Relaxed structures: Sc6Sn2O

Films of Sc6Sn2O with (111) faces were cut to different thicknesses. Each has the bulk's composition, and bare surfaces. Indices refer to the conventional cell of the ordered crystal (Fm-3m). The in-plane lattice was held at the bulk's, and all atoms relaxed.

The (111) surface of Sc6Sn2O (Fm-3m), 5.1 Å film, relaxed in r2SCAN:
9
Lattice="6.3271 0 0 -3.1635 5.4794 0 0 0 15.5564" pbc="T T F"
Sc 3.164 0.057 6.42
Sc 1.631 2.711 6.42
Sc 4.696 2.711 6.42
Sn 0 0 6.59
O 3.164 1.826 7.778
Sn 0 3.653 8.967
Sc 1.631 0.942 9.137
Sc 4.696 0.942 9.137
Sc 3.164 3.596 9.137

The (111) surface of Sc6Sn2O (Fm-3m), 5.1 Å film, relaxed in PBEsol:
9
Lattice="6.2619 0 0 -3.1309 5.4229 0 0 0 15.5564" pbc="T T F"
Sc 3.131 0.059 6.449
Sc 1.617 2.682 6.449
Sc 4.645 2.682 6.449
Sn 0 0 6.602
O 3.131 1.808 7.778
Sn 0 3.615 8.954
Sc 1.617 0.933 9.108
Sc 4.645 0.933 9.108
Sc 3.131 3.556 9.108

The (111) surface of Sc6Sn2O (Fm-3m), 10.2 Å film, relaxed in r2SCAN:
18
Lattice="6.3271 0 0 -3.1635 5.4794 0 0 0 20.6692" pbc="T T F"
Sn 0 0 6.439
Sc 3.164 0.054 6.435
Sc 1.629 2.712 6.435
Sc 4.698 2.712 6.435
O 3.164 1.826 7.76
Sc 1.587 0.916 9.04
Sc 4.74 0.916 9.04
Sc 3.164 3.647 9.04
Sn 0 3.653 8.965
Sc 0 1.833 11.629
Sc -1.576 4.563 11.629
Sc 1.576 4.563 11.629
Sn 3.164 1.826 11.704
O 0 3.653 12.909
Sn 0 0 14.23
Sc -1.535 2.767 14.234
Sc 1.535 2.767 14.234
Sc 0 5.425 14.234

The (111) surface of Sc6Sn2O (Fm-3m), 10.2 Å film, relaxed in PBEsol:
18
Lattice="6.2619 0 0 -3.1309 5.4229 0 0 0 20.6692" pbc="T T F"
Sn 0 0 6.463
Sc 3.131 0.052 6.5
Sc 1.61 2.686 6.5
Sc 4.652 2.686 6.5
O 3.131 1.808 7.785
Sn 0 3.615 8.985
Sc 1.575 0.909 9.059
Sc 4.687 0.909 9.059
Sc 3.131 3.604 9.059
Sc 0 1.819 11.61
Sc -1.556 4.514 11.61
Sc 1.556 4.514 11.61
Sn 3.131 1.808 11.685
O 0 3.615 12.884
Sn 0 0 14.206
Sc -1.521 2.737 14.17
Sc 1.521 2.737 14.17
Sc 0 5.371 14.17

The (111) surface of Sc6Sn2O (Fm-3m), 15.3 Å film, relaxed in r2SCAN:
27
Lattice="6.3271 0 0 -3.1635 5.4794 0 0 0 25.7819" pbc="T T F"
Sn 0 0 6.406
Sc 3.164 0.056 6.398
Sc 1.63 2.712 6.398
Sc 4.697 2.712 6.398
O 3.164 1.826 7.722
Sn 0 3.653 8.939
Sc 1.585 0.915 9.011
Sc 4.742 0.915 9.011
Sc 3.164 3.649 9.011
Sc 0 1.844 11.608
Sn 3.164 1.826 11.606
Sc -1.567 4.557 11.608
Sc 1.567 4.557 11.608
O 0 3.653 12.891
Sn 0 0 14.176
Sc -1.567 2.748 14.174
Sc 1.567 2.748 14.174
Sc 0 5.462 14.174
Sc 1.579 0.912 16.771
Sc 4.748 0.912 16.771
Sn 0 3.653 16.843
Sc 3.164 3.656 16.771
O 0 0 18.06
Sc 0 1.771 19.384
Sn 3.164 1.826 19.376
Sc -1.63 4.594 19.384
Sc 1.63 4.594 19.384

The (111) surface of Sc6Sn2O (Fm-3m), 15.3 Å film, relaxed in PBEsol:
27
Lattice="6.2619 0 0 -3.1309 5.4229 0 0 0 25.7819" pbc="T T F"
Sn 0 0 6.454
Sc 3.131 0.052 6.491
Sc 1.611 2.685 6.491
Sc 4.651 2.685 6.491
O 3.131 1.808 7.775
Sn 0 3.615 8.983
Sc 1.573 0.908 9.055
Sc 4.689 0.908 9.055
Sc 3.131 3.607 9.055
Sc 0 1.826 11.62
Sn 3.131 1.808 11.619
Sc -1.55 4.51 11.62
Sc 1.55 4.51 11.62
O 0 3.615 12.891
Sn 0 0 14.163
Sc -1.55 2.72 14.162
Sc 1.55 2.72 14.162
Sc 0 5.405 14.162
Sc 1.558 0.9 16.727
Sc 4.704 0.9 16.727
Sc 3.131 3.624 16.727
Sn 0 3.615 16.799
O 0 0 18.007
Sc 0 1.755 19.291
Sn 3.131 1.808 19.328
Sc -1.611 4.545 19.291
Sc 1.611 4.545 19.291

The (111) surface of Sc6Sn2O (Fm-3m), 20.5 Å film, relaxed in r2SCAN:
36
Lattice="6.3271 0 0 -3.1635 5.4794 0 0 0 30.8947" pbc="T T F"
Sn 0 0 6.381
Sc 3.164 0.055 6.377
Sc 1.629 2.712 6.377
Sc 4.698 2.712 6.377
O 3.164 1.826 7.698
Sn 0 3.653 8.913
Sc 1.586 0.915 8.988
Sc 4.742 0.915 8.988
Sc 3.164 3.649 8.988
Sc 0 1.842 11.583
Sn 3.164 1.826 11.577
Sc -1.569 4.559 11.583
Sc 1.569 4.559 11.583
O 0 3.653 12.857
Sc -1.568 2.747 14.147
Sc 1.568 2.747 14.147
Sc 0 5.464 14.147
Sn 0 0 14.156
Sc 1.568 0.905 16.747
Sc 4.759 0.905 16.747
Sn 0 3.653 16.738
Sc 3.164 3.669 16.747
O 0 0 18.038
Sc 0 1.811 19.312
Sn 3.164 1.826 19.318
Sc -1.595 4.574 19.312
Sc 1.595 4.574 19.312
Sc 3.164 0.004 21.907
Sc 1.586 2.738 21.907
Sc 4.742 2.738 21.907
Sn 0 0 21.982
O 3.164 1.826 23.197
Sc 1.629 0.941 24.518
Sc 4.698 0.941 24.518
Sc 3.164 3.598 24.518
Sn 0 3.653 24.514

The (111) surface of Sc6Sn2O (Fm-3m), 20.5 Å film, relaxed in PBEsol:
36
Lattice="6.2619 0 0 -3.1309 5.4229 0 0 0 30.8947" pbc="T T F"
Sn 0 0 6.456
Sc 3.131 0.052 6.497
Sc 1.61 2.686 6.497
Sc 4.652 2.686 6.497
O 3.131 1.808 7.777
Sn 0 3.615 8.984
Sc 1.573 0.908 9.058
Sc 4.689 0.908 9.058
Sc 3.131 3.607 9.058
Sc 0 1.824 11.621
Sn 3.131 1.808 11.616
Sc -1.552 4.511 11.621
Sc 1.552 4.511 11.621
O 0 3.615 12.884
Sn 0 0 14.169
Sc -1.552 2.719 14.159
Sc 1.552 2.719 14.159
Sc 0 5.407 14.159
Sc 1.552 0.896 16.736
Sc 4.71 0.896 16.736
Sn 0 3.615 16.726
Sc 3.131 3.631 16.736
O 0 0 18.011
Sc 0 1.792 19.274
Sn 3.131 1.808 19.279
Sc -1.579 4.527 19.274
Sc 1.579 4.527 19.274
Sc 3.131 0.009 21.837
Sc 1.573 2.707 21.837
Sc 4.689 2.707 21.837
Sn 0 0 21.911
O 3.131 1.808 23.117
Sc 1.61 0.93 24.398
Sc 4.652 0.93 24.398
Sn 0 3.615 24.439
Sc 3.131 3.564 24.398
